Relaxed structures: Ba2HfRuO6

A uniaxial stress strained Ba2HfRuO6 along [001]. Positive strain is tensile. The atoms and the rest of the lattice relaxed, so that the only stress is the imposed one.

Ba2HfRuO6 (Fm-3m), spin-polarized, relaxed in PBEsol (VASP):
{"group": "Fm-3m", "cell": {"a": 8.108}, "sites": [["Ba", "8c", 0.25, 0.25, 0.25], ["Hf", "4b", 0, 0, 0.5], ["O", "24e", 0, 0, 0.2457], ["Ru", "4a", 0, 0, 0]]}

Ba2HfRuO6 (Fm-3m), -0.75% uniaxial strain along [001], spin-polarized, relaxed in r2SCAN (VASP):
{"group": "I4/mmm", "cell": {"a": 5.781, "c": 8.1}, "sites": [["Ba", "4d", 0, 0.5, 0.25], ["Hf", "2b", 0, 0, 0.5], ["O", "4e", 0, 0, 0.2462], ["O", "8h", 0.2464, 0.2464, 0], ["Ru", "2a", 0, 0, 0]]}

Ba2HfRuO6 (Fm-3m), -0.75% uniaxial strain along [001], spin-polarized, relaxed in PBEsol (VASP):
{"group": "I4/mmm", "cell": {"a": 5.742, "c": 8.047}, "sites": [["Ba", "4d", 0, 0.5, 0.25], ["Hf", "2b", 0, 0, 0.5], ["O", "4e", 0, 0, 0.2457], ["O", "8h", 0.2457, 0.2457, 0], ["Ru", "2a", 0, 0, 0]]}

Ba2HfRuO6 (Fm-3m), +0.75% uniaxial strain along [001], spin-polarized, relaxed in r2SCAN (VASP):
{"group": "I4/mmm", "cell": {"a": 5.761, "c": 8.222}, "sites": [["Ba", "4d", 0, 0.5, 0.25], ["Hf", "2b", 0, 0, 0.5], ["O", "4e", 0, 0, 0.2465], ["O", "8h", 0.2464, 0.2464, 0], ["Ru", "2a", 0, 0, 0]]}

Ba2HfRuO6 (Fm-3m), +0.75% uniaxial strain along [001], spin-polarized, relaxed in PBEsol (VASP):
{"group": "I4/mmm", "cell": {"a": 5.724, "c": 8.168}, "sites": [["Ba", "4d", 0, 0.5, 0.25], ["Hf", "2b", 0, 0, 0.5], ["O", "4e", 0, 0, 0.2457], ["O", "8h", 0.2458, 0.2458, 0], ["Ru", "2a", 0, 0, 0]]}

Ba2HfRuO6 (Fm-3m), +1.5% uniaxial strain along [001], spin-polarized, relaxed in r2SCAN (VASP):
{"group": "I4/mmm", "cell": {"a": 5.752, "c": 8.284}, "sites": [["Ba", "4d", 0, 0.5, 0.25], ["Hf", "2b", 0, 0, 0.5], ["O", "4e", 0, 0, 0.2467], ["O", "8h", 0.2463, 0.2463, 0], ["Ru", "2a", 0, 0, 0]]}

Ba2HfRuO6 (Fm-3m), +1.5% uniaxial strain along [001], spin-polarized, relaxed in PBEsol (VASP):
{"group": "I4/mmm", "cell": {"a": 5.716, "c": 8.229}, "sites": [["Ba", "4d", 0, 0.5, 0.25], ["Hf", "2b", 0, 0, 0.5], ["O", "4e", 0, 0, 0.2457], ["O", "8h", 0.2458, 0.2458, 0], ["Ru", "2a", 0, 0, 0]]}

Ba2HfRuO6 (Fm-3m), +1.5% uniaxial strain along [001], other dimensions held, spin-polarized, relaxed in r2SCAN (VASP):
{"group": "I4/mmm", "cell": {"a": 5.771, "c": 8.284}, "sites": [["Ba", "4d", 0, 0.5, 0.25], ["Hf", "2b", 0, 0, 0.5], ["O", "4e", 0, 0, 0.2467], ["O", "8h", 0.2464, 0.2464, 0], ["Ru", "2a", 0, 0, 0]]}

Ba2HfRuO6 (Fm-3m), +1.5% uniaxial strain along [001], other dimensions held, spin-polarized, relaxed in PBEsol (VASP):
{"group": "I4/mmm", "cell": {"a": 5.733, "c": 8.229}, "sites": [["Ba", "4d", 0, 0.5, 0.25], ["Hf", "2b", 0, 0, 0.5], ["O", "4e", 0, 0, 0.2458], ["O", "8h", 0.2458, 0.2458, 0], ["Ru", "2a", 0, 0, 0]]}
